IrTiCu6 (P4/mmm)

This crystal was derived from IrAgCu6 (P4/mmm; itself made from PtCu3 by substitution) by replacing Ag by Ti.

How was it computed?
Our DFT code relaxed the cell in r2SCAN, with our DFT code's soft PAW datasets, plane waves to 500 eV, Gaussian smearing of 0.1 eV. That geometry also served for the hybrid HSE06 (our DFT code). A copy was also relaxed with PBEsol (our DFT code).

Computing times, on virtual CPUs of a shared AMD EPYC server
Method | k-points | One run
r2SCAN (our DFT code) | 11×11×5 | 56 s on 1 CPU
PBEsol (our DFT code) | 11×11×5 | 44 s on 1 CPU
r2SCAN+SOC (our DFT code) | 11×11×5 | 64 s on 2 CPUs
MS-B86bl (VASP) | 11×11×5 | not given
HSE06 (our DFT code) | 9×9×4 | 1.7 min on 6 CPUs
One run is the wall time to compute the 8-atom cell from scratch, at fixed geometry with those k-points, plus any analysis of its bands, orbitals and charges, which differs between methods.

HSE06 tends to make a metal's bands too wide and its moments too large, so a GGA is often nearer to measurement. The density of states is a broadened average over interpolated bands, and can be 20% or more from the value at the Fermi level itself.

Where are the atoms?
The crystal is tetragonal (P4/mmm). Its primitive cell in JSON:
{"lattice_angstrom": [[3.7553, 0.0, 0.0], [0.0, 3.7553, 0.0], [0.0, 0.0, 7.1173]], "species": ["Cu", "Cu", "Cu", "Cu", "Cu", "Cu", "Ti", "Ir"], "fractional": [[0.5, 0.5, 0.0], [0.5, 0.0, 0.2508], [0.0, 0.5, 0.2508], [0.5, 0.5, 0.5], [0.5, 0.0, 0.7492], [0.0, 0.5, 0.7492], [0.0, 0.0, 0.0], [0.0, 0.0, 0.5]]}

What is known of its stability?
At 0 K, PBEsol finds an imaginary vibration in a supercell of 256 atoms, which may only come from too few k-points, though PBEsol in the program VASP finds no imaginary vibration at the zone centre. In r2SCAN it is unstable against its elements.

What does the calculation predict?
Property | r2SCAN | HSE06 | PBEsol
Formation energy (eV/atom) | 0.079 | n/a | 0.087
Volume per atom (Å³) | 12.55 | n/a | 12.37
Bulk modulus (GPa) | n/a | n/a | 181
Density of states at E_F (states/eV per atom) | 0.86 | 0.61 | 0.94

It has no band gap in r2SCAN, and the states at the Fermi level are mainly Ti d and Cu d. It has none in HSE06 either.